Crystal record: BiCrO3 (Pnma)

The starting structure is Materials Project mp-559851.

Method
VASP relaxed the atoms and the lattice in PBE+U, with PBE PAW potentials (O, Cr_pv, Bi), a 520 eV cutoff, Gaussian smearing of 0.05 eV, U = 3.7 eV on Cr d and 4×3×4 k-points along the computed cell's own vectors. r2SCAN was run once at that geometry, with no U, from the same starting spins. Its potential for Cr has the 3p shell in the core. The spins are collinear and spin–orbit coupling is left out, so no moment has an orbital part. An atom's moment is the part within a sphere round it, so the atoms' moments needn't add up to the cell's. In a test, such moments on V to Ni lay typically 0.2 to 0.4 μB from measured ordered moments. In a test, a search of spin orders like the one below ended with antiparallel spins for three in four known antiferromagnets, and with parallel ones for seven in eight ferromagnets.

Computing times, on virtual CPUs of a shared Intel Xeon server
Method | k-points | Work | Runs | Total CPU time
PBE+U (VASP) | 4×3×4 | 1 cell of 20 atoms, relaxed | 6 | 89 min
r2SCAN (VASP) | 4×3×4 | 1 cell of 20 atoms, fixed geometry | 1 | 33 min
A total includes any relaxation, mostly from another method's geometry, and further runs for band edges, spin states, other properties or references, whose cells and meshes can differ.

The PBE+U formation energy is against the pure elements, each relaxed by the same method but with no U on Cr. It includes the fitted corrections of Wang et al. (2021) that the Materials Project uses: −0.687 eV for each O and −1.999 eV for each Cr. In a test on known compounds, such values lay typically 0.05 eV per atom from measured enthalpies, and over 0.18 in one case of ten. It doesn't show whether the crystal is stable against other compounds.

Structure
The crystal is orthorhombic (Pnma). Its 20-atom cell in fractional coordinates:
a, b, c = 5.674, 7.834, 5.464 Å; α, β, γ = 90°, 90°, 90°
O 0.4727 0.75 0.4071
O 0.0273 0.25 0.9071
O 0.5273 0.25 0.5929
O 0.9727 0.75 0.0929
O 0.2015 0.0452 0.3024
O 0.7015 0.4548 0.1976
O 0.7015 0.0452 0.1976
O 0.2985 0.9548 0.8024
O 0.2015 0.4548 0.3024
O 0.7985 0.9548 0.6976
O 0.7985 0.5452 0.6976
O 0.2985 0.5452 0.8024
Cr 0.5 0.5 0.5
Cr 0 0 0
Cr 0.5 0 0.5
Cr 0 0.5 0
Bi 0.0522 0.75 0.5099
Bi 0.9478 0.25 0.4901
Bi 0.4478 0.25 0.0099
Bi 0.5522 0.75 0.9901

Spin moments in μB, in the same order of atoms:
PBE+U: 0.00 0.00 0.00 0.00 0.00 0.00 0.00 0.00 0.00 0.00 0.00 0.00 2.91 2.91 −2.91 −2.91 0.00 0.00 0.00 0.00
r2SCAN: 0.00 0.00 0.00 0.00 0.00 0.00 0.00 0.00 0.00 0.00 0.00 0.00 2.82 2.82 −2.82 −2.82 0.00 0.00 0.00 0.00

Results
Net spin moment of the 20-atom cell: PBE+U gives 0.00 μB, r2SCAN gives 0.00 μB
Formation energy: PBE+U gives −1.993 eV/atom
Volume: PBE+U gives 12.14 Å³ per atom

In PBE+U the state given has antiparallel spins that cancel, and a gap at the computed k-points. Its spins started with sizes of 4 μB on Cr. The crystal was first relaxed from a start with parallel spins, and two other patterns of signs were then tried at that geometry. The lower lay 16 meV per atom of Cr below the first state, so it was relaxed in its turn and is the one given. The first had parallel spins, with a net moment of 12.00 μB for this cell. An order that wasn't tried may lie lower. The relaxation kept the symmetry of the atoms and their starting spins. Any distortions of under 0.02 Å were then averaged out.